Relaxed structures: CuAl2O4

One point defect at a time was put into CuAl2O4: Al vacancy; Cu vacancy. The perfect cell has 28 atoms. Its lattice was held, and the atoms relaxed.

A neutral Al vacancy in CuAl2O4 (Fd-3m), 28-atom cell, spin-polarized, relaxed in PBEsol (VASP):
{"group": "P2/m", "cell": {"a": 5.716, "b": 5.716, "c": 8.084, "beta": 90.0}, "sites": [["Al", "1b", 0, 0.5, 0], ["Al", "1e", 0.5, 0.5, 0], ["Al", "1g", 0.5, 0, 0.5], ["Al", "4o", 0.2464, 0.249, 0.7481], ["Cu", "2m", 0.2447, 0, 0.1305], ["Cu", "2n", 0.246, 0.5, 0.3809], ["O", "2m", 0.039, 0, 0.7606], ["O", "2m", 0.4749, 0, 0.7397], ["O", "2n", 0.024, 0.5, 0.765], ["O", "2n", 0.4739, 0.5, 0.767], ["O", "4o", 0.2509, 0.279, 0.9882], ["O", "4o", 0.2741, 0.2396, 0.519]]}
